Cubic Y11OsFe3 from first principles

The starting structure is that of Sc11Os4 (Fm-3m), with the Os on one of its sites replaced by Fe, and Sc replaced by Y.

VASP relaxed the atoms and the lattice in PBE, with PBE PAW potentials (Fe_pv, Y_sv, Os), a 520 eV cutoff, Gaussian smearing of 0.1 eV and 3×3×3 k-points along the computed cell's own vectors. The spins are collinear and spin–orbit coupling is left out, so no moment has an orbital part. An atom's moment is the part within a sphere round it, so the atoms' moments needn't add up to the cell's. In a test, such moments on V to Ni lay typically 0.2 to 0.4 μB from measured ordered moments. In a test, a search of spin orders like the one below ended with antiparallel spins for three in four known antiferromagnets, and with parallel ones for seven in eight ferromagnets.

Computing times, on virtual CPUs of a shared Intel Xeon server
Method | k-points | Work | Runs | Total CPU time
PBE (VASP) | 3×3×3 | 1 cell of 30 atoms, relaxed | 4 | 10 h
A total includes any relaxation, mostly from another method's geometry, and further runs for band edges, spin states, other properties or references, whose cells and meshes can differ.

The PBE formation energy is against the pure elements, each relaxed by the same method, and has no fitted corrections. In a test on known compounds, such values lay typically 0.05 eV per atom from measured enthalpies, and over 0.18 in one case of ten.

The crystal is cubic (Fm-3m). Its 30-atom cell in fractional coordinates:
a, b, c = 10.233, 10.233, 10.233 Å; α, β, γ = 60°, 60°, 60°
Fe 0.5 0.5 0
Fe 0 0 0.5
Fe 0.5 0 0.5
Fe 0 0.5 0.5
Fe 0.5 0 0
Fe 0 0.5 0
Y 0.842 0.842 0.842
Y 0.526 0.158 0.158
Y 0.158 0.158 0.526
Y 0.158 0.526 0.158
Y 0.842 0.842 0.474
Y 0.842 0.474 0.842
Y 0.474 0.842 0.842
Y 0.158 0.158 0.158
Y 0.1934 0.8066 0.1934
Y 0.1934 0.8066 0.8066
Y 0.8066 0.1934 0.1934
Y 0.8066 0.8066 0.1934
Y 0.1934 0.1934 0.8066
Y 0.8066 0.1934 0.8066
Y 0.3835 0.3835 0.3835
Y 0.1504 0.6165 0.6165
Y 0.6165 0.1504 0.6165
Y 0.6165 0.6165 0.1504
Y 0.3835 0.8496 0.3835
Y 0.3835 0.3835 0.8496
Y 0.8496 0.3835 0.3835
Y 0.6165 0.6165 0.6165
Os 0.5 0.5 0.5
Os 0 0 0

Spin moments in μB, in the same order of atoms:
PBE: 2.01 2.01 2.01 2.01 2.01 2.01 −0.32 −0.32 −0.32 −0.32 −0.32 −0.32 −0.32 −0.32 −0.13 −0.13 −0.13 −0.13 −0.13 −0.13 −0.17 −0.17 −0.17 −0.17 −0.17 −0.17 −0.17 −0.17 −0.05 0.06

Net spin moment of the 30-atom cell: PBE gives 5.60 μB
Formation energy: PBE gives 0.045 eV/atom
Volume: PBE gives 25.26 Å³ per atom

In PBE the state given has parallel spins, and no gap or one of under 0.1 eV. Its spins started with sizes of 3 μB on Fe. The crystal was first relaxed from a start with parallel spins, and two other patterns of signs were then tried at that geometry. The first state is the one given. The nearest other had antiparallel spins that don't cancel, with a net moment of 3.51 μB for this cell, and lay 1 meV per atom of Fe above it. So small a difference leaves the true order open. The relaxation kept the symmetry of the atoms and their starting spins. Any distortions of under 0.02 Å were then averaged out.

As the formation energy is positive, the crystal is unstable against its elements in this method.